Relaxed structures: TaVMo

Shear strain was applied to TaVMo between [010] and [001]. The strain is the decrease of the right angle between them, in hundredths of a radian. Indices refer to the conventional cell of the ordered crystal (Imma). On the cubic axes of the simpler crystal in which V and Mo aren't told apart, [001] is of the type <100> and [010] is of the type <110>. Only the atoms relaxed in the strained cells.

TaVMo (Imma), relaxed in HSE06:
{"group": "Imma", "cell": {"a": 5.12, "b": 5.12, "c": 7.218}, "sites": [["Mo", "4c", 0.25, 0.25, 0.25], ["Ta", "4e", 0, 0.25, 0.6256], ["V", "4a", 0, 0, 0]]}

TaVMo (Imma), +1.2% shear strain between [010] and [001], relaxed in r2SCAN:
{"group": "C2/m", "cell": {"a": 8.822, "b": 5.142, "c": 5.133, "beta": 124.89}, "sites": [["Mo", "2a", 0, 0, 0], ["Mo", "2c", 0, 0, 0.5], ["Ta", "4i", 0.1246, 0.5, 0.8747], ["V", "4f", 0.25, 0.25, 0.5]]}

TaVMo (Imma), +1.2% shear strain between [010] and [001], relaxed in PBEsol:
{"group": "C2/m", "cell": {"a": 8.773, "b": 5.099, "c": 5.11, "beta": 124.93}, "sites": [["Mo", "2a", 0, 0, 0], ["Mo", "2c", 0, 0, 0.5], ["Ta", "4i", 0.1248, 0.5, 0.8749], ["V", "4f", 0.25, 0.25, 0.5]]}

TaVMo (Imma), +1.2% shear strain between [010] and [001], relaxed in HSE06:
{"group": "C2/m", "cell": {"a": 8.797, "b": 5.121, "c": 5.12, "beta": 124.9}, "sites": [["Mo", "2a", 0, 0, 0], ["Mo", "2c", 0, 0, 0.5], ["Ta", "4i", 0.1244, 0.5, 0.8745], ["V", "4f", 0.25, 0.25, 0.5]]}

TaVMo (Imma), +2.4% shear strain between [010] and [001], relaxed in r2SCAN:
{"group": "C2/m", "cell": {"a": 8.771, "b": 5.142, "c": 5.133, "beta": 124.43}, "sites": [["Mo", "2a", 0, 0, 0], ["Mo", "2c", 0, 0, 0.5], ["Ta", "4i", 0.1246, 0.5, 0.8748], ["V", "4f", 0.25, 0.25, 0.5]]}

TaVMo (Imma), +2.4% shear strain between [010] and [001], relaxed in PBEsol:
{"group": "C2/m", "cell": {"a": 8.723, "b": 5.099, "c": 5.11, "beta": 124.47}, "sites": [["Mo", "2a", 0, 0, 0], ["Mo", "2c", 0, 0, 0.5], ["Ta", "4i", 0.1248, 0.5, 0.8751], ["V", "4f", 0.25, 0.25, 0.5]]}

TaVMo (Imma), +2.4% shear strain between [010] and [001], relaxed in HSE06:
{"group": "C2/m", "cell": {"a": 8.746, "b": 5.121, "c": 5.12, "beta": 124.44}, "sites": [["Mo", "2a", 0, 0, 0], ["Mo", "2c", 0, 0, 0.5], ["Ta", "4i", 0.1244, 0.5, 0.8746], ["V", "4f", 0.25, 0.25, 0.5]]}

TaVMo (Imma), +3.6% shear strain between [010] and [001], relaxed in r2SCAN:
{"group": "C2/m", "cell": {"a": 8.721, "b": 5.142, "c": 5.134, "beta": 123.97}, "sites": [["Mo", "2a", 0, 0, 0], ["Mo", "2c", 0, 0, 0.5], ["Ta", "4i", 0.1246, 0.5, 0.8749], ["V", "4f", 0.25, 0.25, 0.5]]}

TaVMo (Imma), +3.6% shear strain between [010] and [001], relaxed in PBEsol:
{"group": "C2/m", "cell": {"a": 8.674, "b": 5.099, "c": 5.11, "beta": 124.01}, "sites": [["Mo", "2a", 0, 0, 0], ["Mo", "2c", 0, 0, 0.5], ["Ta", "4i", 0.1248, 0.5, 0.8752], ["V", "4f", 0.25, 0.25, 0.5]]}

TaVMo (Imma), +3.6% shear strain between [010] and [001], relaxed in HSE06:
{"group": "C2/m", "cell": {"a": 8.696, "b": 5.121, "c": 5.121, "beta": 123.98}, "sites": [["Mo", "2a", 0, 0, 0], ["Mo", "2c", 0, 0, 0.5], ["Ta", "4i", 0.1244, 0.5, 0.8746], ["V", "4f", 0.25, 0.25, 0.5]]}
